Relaxed structures: Ga4PAs3

One point defect at a time was put into Ga4PAs3: As vacancy (site 1 of 6); As vacancy (site 2 of 6); P-on-As antisite (site 2 of 6). The perfect cell has 48 atoms. Its lattice was held, and the atoms relaxed.

Ga4PAs3 (P3m1), relaxed in r2SCAN:
{"group": "P3m1", "cell": {"a": 3.956, "c": 26.099}, "sites": [["As", "1b", "1/3", "2/3", 0.2223], ["As", "1b", "1/3", "2/3", 0.7161], ["As", "1b", "1/3", "2/3", 0.9692], ["As", "1c", "2/3", "1/3", 0.0958], ["As", "1c", "2/3", "1/3", 0.5895], ["As", "1c", "2/3", "1/3", 0.8426], ["Ga", "1b", "1/3", "2/3", 0.1282], ["Ga", "1b", "1/3", "2/3", 0.375], ["Ga", "1b", "1/3", "2/3", 0.6219], ["Ga", "1b", "1/3", "2/3", 0.875], ["Ga", "1c", "2/3", "1/3", 0.0016], ["Ga", "1c", "2/3", "1/3", 0.255], ["Ga", "1c", "2/3", "1/3", 0.4951], ["Ga", "1c", "2/3", "1/3", 0.7485], ["P", "1b", "1/3", "2/3", 0.4662], ["P", "1c", "2/3", "1/3", 0.3459]]}

Ga4PAs3 (P3m1), relaxed in PBEsol:
{"group": "P3m1", "cell": {"a": 3.949, "c": 26.04}, "sites": [["As", "1b", "1/3", "2/3", 0.0307], ["As", "1b", "1/3", "2/3", 0.2841], ["As", "1b", "1/3", "2/3", 0.7775], ["As", "1c", "2/3", "1/3", 0.1574], ["As", "1c", "2/3", "1/3", 0.4108], ["As", "1c", "2/3", "1/3", 0.9041], ["Ga", "1b", "1/3", "2/3", 0.125], ["Ga", "1b", "1/3", "2/3", 0.3783], ["Ga", "1b", "1/3", "2/3", 0.625], ["Ga", "1b", "1/3", "2/3", 0.8716], ["Ga", "1c", "2/3", "1/3", 0.2516], ["Ga", "1c", "2/3", "1/3", 0.5052], ["Ga", "1c", "2/3", "1/3", 0.7448], ["Ga", "1c", "2/3", "1/3", 0.9983], ["P", "1b", "1/3", "2/3", 0.5338], ["P", "1c", "2/3", "1/3", 0.6539]]}

A neutral As vacancy (site 1 of 6) in Ga4PAs3 (P3m1), 48-atom cell, spin-polarized, relaxed in r2SCAN:
{"group": "P31m", "cell": {"a": 6.851, "c": 26.099}, "sites": [["As", "1a", 0, 0, 0.5895], ["As", "1a", 0, 0, 0.8438], ["As", "2b", "1/3", "2/3", 0.0978], ["As", "2b", "1/3", "2/3", 0.5896], ["As", "2b", "1/3", "2/3", 0.8457], ["As", "3c", 0, 0.3254, 0.2186], ["As", "3c", 0, 0.3316, 0.973], ["As", "3c", 0, 0.3341, 0.7173], ["Ga", "1a", 0, 0, 0.0076], ["Ga", "1a", 0, 0, 0.2558], ["Ga", "1a", 0, 0, 0.494], ["Ga", "1a", 0, 0, 0.7492], ["Ga", "2b", "1/3", "2/3", 0.0051], ["Ga", "2b", "1/3", "2/3", 0.2501], ["Ga", "2b", "1/3", "2/3", 0.4945], ["Ga", "2b", "1/3", "2/3", 0.7505], ["Ga", "3c", 0, 0.2907, 0.1228], ["Ga", "3c", 0, 0.33, 0.8778], ["Ga", "3c", 0, 0.3336, 0.6223], ["Ga", "3c", 0, 0.3355, 0.3732], ["P", "1a", 0, 0, 0.346], ["P", "2b", "1/3", "2/3", 0.3426], ["P", "3c", 0, 0.3343, 0.4651]]}

A neutral As vacancy (site 1 of 6) in Ga4PAs3 (P3m1), 48-atom cell, spin-polarized, relaxed in PBEsol (doubtful):
{"group": "P31m", "cell": {"a": 6.84, "c": 26.04}, "sites": [["As", "1a", 0, 0, 0.5894], ["As", "1a", 0, 0, 0.8435], ["As", "2b", "1/3", "2/3", 0.0958], ["As", "2b", "1/3", "2/3", 0.5893], ["As", "2b", "1/3", "2/3", 0.8476], ["As", "3c", 0, 0.3205, 0.9748], ["As", "3c", 0, 0.3238, 0.2168], ["As", "3c", 0, 0.3352, 0.7178], ["Ga", "1a", 0, 0, 0.0218], ["Ga", "1a", 0, 0, 0.2553], ["Ga", "1a", 0, 0, 0.4936], ["Ga", "1a", 0, 0, 0.7491], ["Ga", "2b", "1/3", "2/3", 0.0026], ["Ga", "2b", "1/3", "2/3", 0.2485], ["Ga", "2b", "1/3", "2/3", 0.4941], ["Ga", "2b", "1/3", "2/3", 0.752], ["Ga", "3c", 0, 0.2949, 0.1208], ["Ga", "3c", 0, 0.3265, 0.8795], ["Ga", "3c", 0, 0.334, 0.6226], ["Ga", "3c", 0, 0.3361, 0.3724], ["P", "1a", 0, 0, 0.3455], ["P", "2b", "1/3", "2/3", 0.3413], ["P", "3c", 0, 0.3344, 0.4644]]}

A neutral As vacancy (site 2 of 6) in Ga4PAs3 (P3m1), 48-atom cell, spin-polarized, relaxed in r2SCAN:
{"group": "P31m", "cell": {"a": 6.851, "c": 26.099}, "sites": [["As", "1a", 0, 0, 0.716], ["As", "1a", 0, 0, 0.9703], ["As", "2b", "1/3", "2/3", 0.2237], ["As", "2b", "1/3", "2/3", 0.7161], ["As", "2b", "1/3", "2/3", 0.9724], ["As", "3c", 0, 0.6657, 0.5883], ["As", "3c", 0, 0.6658, 0.8439], ["As", "3c", 0, 0.6701, 0.0997], ["Ga", "1a", 0, 0, 0.1362], ["Ga", "1a", 0, 0, 0.3752], ["Ga", "1a", 0, 0, 0.6208], ["Ga", "1a", 0, 0, 0.8758], ["Ga", "2b", "1/3", "2/3", 0.131], ["Ga", "2b", "1/3", "2/3", 0.3702], ["Ga", "2b", "1/3", "2/3", 0.6213], ["Ga", "2b", "1/3", "2/3", 0.8772], ["Ga", "3c", 0, 0.6648, 0.4931], ["Ga", "3c", 0, 0.6664, 0.7489], ["Ga", "3c", 0, 0.6704, 0.0046], ["Ga", "3c", 0, 0.704, 0.2499], ["P", "1a", 0, 0, 0.4659], ["P", "2b", "1/3", "2/3", 0.4628], ["P", "3c", 0, 0.674, 0.3422]]}

A neutral As vacancy (site 2 of 6) in Ga4PAs3 (P3m1), 48-atom cell, spin-polarized, relaxed in PBEsol (doubtful):
{"group": "P31m", "cell": {"a": 6.84, "c": 26.04}, "sites": [["As", "1a", 0, 0, 0.7161], ["As", "1a", 0, 0, 0.97], ["As", "2b", "1/3", "2/3", 0.2216], ["As", "2b", "1/3", "2/3", 0.716], ["As", "2b", "1/3", "2/3", 0.9745], ["As", "3c", 0, 0.6646, 0.8445], ["As", "3c", 0, 0.6657, 0.5875], ["As", "3c", 0, 0.6812, 0.1016], ["Ga", "1a", 0, 0, 0.1502], ["Ga", "1a", 0, 0, 0.3744], ["Ga", "1a", 0, 0, 0.6205], ["Ga", "1a", 0, 0, 0.8756], ["Ga", "2b", "1/3", "2/3", 0.1285], ["Ga", "2b", "1/3", "2/3", 0.3685], ["Ga", "2b", "1/3", "2/3", 0.6209], ["Ga", "2b", "1/3", "2/3", 0.8788], ["Ga", "3c", 0, 0.6643, 0.4921], ["Ga", "3c", 0, 0.6659, 0.7493], ["Ga", "3c", 0, 0.674, 0.0062], ["Ga", "3c", 0, 0.6997, 0.248], ["P", "1a", 0, 0, 0.4651], ["P", "2b", "1/3", "2/3", 0.4614], ["P", "3c", 0, 0.6753, 0.3405]]}

A neutral P-on-As antisite (site 2 of 6) in Ga4PAs3 (P3m1), 48-atom cell, relaxed in r2SCAN:
{"group": "P31m", "cell": {"a": 6.851, "c": 26.099}, "sites": [["As", "1a", 0, 0, 0.716], ["As", "1a", 0, 0, 0.9694], ["As", "2b", "1/3", "2/3", 0.2224], ["As", "2b", "1/3", "2/3", 0.716], ["As", "2b", "1/3", "2/3", 0.97], ["As", "3c", 0, 0.6664, 0.8429], ["As", "3c", 0, 0.6665, 0.5892], ["As", "3c", 0, 0.6683, 0.0966], ["Ga", "1a", 0, 0, 0.1309], ["Ga", "1a", 0, 0, 0.375], ["Ga", "1a", 0, 0, 0.6217], ["Ga", "1a", 0, 0, 0.8752], ["Ga", "2b", "1/3", "2/3", 0.1284], ["Ga", "2b", "1/3", "2/3", 0.374], ["Ga", "2b", "1/3", "2/3", 0.6218], ["Ga", "2b", "1/3", "2/3", 0.8756], ["Ga", "3c", 0, 0.6663, 0.4947], ["Ga", "3c", 0, 0.6666, 0.7486], ["Ga", "3c", 0, 0.6677, 0.0023], ["Ga", "3c", 0, 0.6748, 0.2539], ["P", "1a", 0, 0, 0.2225], ["P", "1a", 0, 0, 0.4661], ["P", "2b", "1/3", "2/3", 0.4654], ["P", "3c", 0, 0.6682, 0.3451]]}

A neutral P-on-As antisite (site 2 of 6) in Ga4PAs3 (P3m1), 48-atom cell, relaxed in PBEsol:
{"group": "P31m", "cell": {"a": 6.84, "c": 26.04}, "sites": [["As", "1a", 0, 0, 0.7159], ["As", "1a", 0, 0, 0.9694], ["As", "2b", "1/3", "2/3", 0.2226], ["As", "2b", "1/3", "2/3", 0.7159], ["As", "2b", "1/3", "2/3", 0.9701], ["As", "3c", 0, 0.6663, 0.8429], ["As", "3c", 0, 0.6665, 0.5889], ["As", "3c", 0, 0.6685, 0.0968], ["Ga", "1a", 0, 0, 0.1312], ["Ga", "1a", 0, 0, 0.375], ["Ga", "1a", 0, 0, 0.6215], ["Ga", "1a", 0, 0, 0.8751], ["Ga", "2b", "1/3", "2/3", 0.1286], ["Ga", "2b", "1/3", "2/3", 0.3739], ["Ga", "2b", "1/3", "2/3", 0.6216], ["Ga", "2b", "1/3", "2/3", 0.8756], ["Ga", "3c", 0, 0.6662, 0.4944], ["Ga", "3c", 0, 0.6666, 0.7485], ["Ga", "3c", 0, 0.6678, 0.0025], ["Ga", "3c", 0, 0.6751, 0.2541], ["P", "1a", 0, 0, 0.2227], ["P", "1a", 0, 0, 0.4661], ["P", "2b", "1/3", "2/3", 0.4653], ["P", "3c", 0, 0.6682, 0.3452]]}
